Relaxed structures: InGa2As3

In InGa2As3, one In atom in 5 was replaced by Ti, Sn or Er. All runs used one cell of 30 atoms, in which the atoms and the lattice relaxed.

Ti substituting for In in InGa2As3 (I-4m2), 1 in 5, spin-polarized, relaxed in PBEsol (VASP):
{"group": "I-4", "cell": {"a": 9.073, "c": 17.653}, "sites": [["As", "2d", 0, 0.5, 0.75], ["As", "4f", 0, 0.5, 0.0916], ["As", "8g", 0.0932, 0.8142, 0.9084], ["As", "8g", 0.0951, 0.7967, 0.5914], ["As", "8g", 0.1004, 0.7997, 0.2504], ["Ga", "4e", 0, 0, 0.33], ["Ga", "8g", 0.0995, 0.3004, 0.8292], ["Ga", "8g", 0.0997, 0.3004, 0.1707], ["In", "8g", 0.11, 0.302, 0.4999], ["Ti", "2a", 0, 0, 0]]}

Sn substituting for In in InGa2As3 (I-4m2), 1 in 5, relaxed in PBEsol (VASP):
{"group": "I-4", "cell": {"a": 9.195, "c": 17.563}, "sites": [["As", "2d", 0, 0.5, 0.75], ["As", "4f", 0, 0.5, 0.0921], ["As", "8g", 0.0979, 0.7994, 0.5922], ["As", "8g", 0.1007, 0.7986, 0.9074], ["As", "8g", 0.1008, 0.8001, 0.2507], ["Ga", "4e", 0, 0, 0.3294], ["Ga", "8g", 0.0973, 0.301, 0.1714], ["Ga", "8g", 0.1023, 0.3004, 0.8288], ["In", "8g", 0.1, 0.2988, 0.4986], ["Sn", "2a", 0, 0, 0]]}
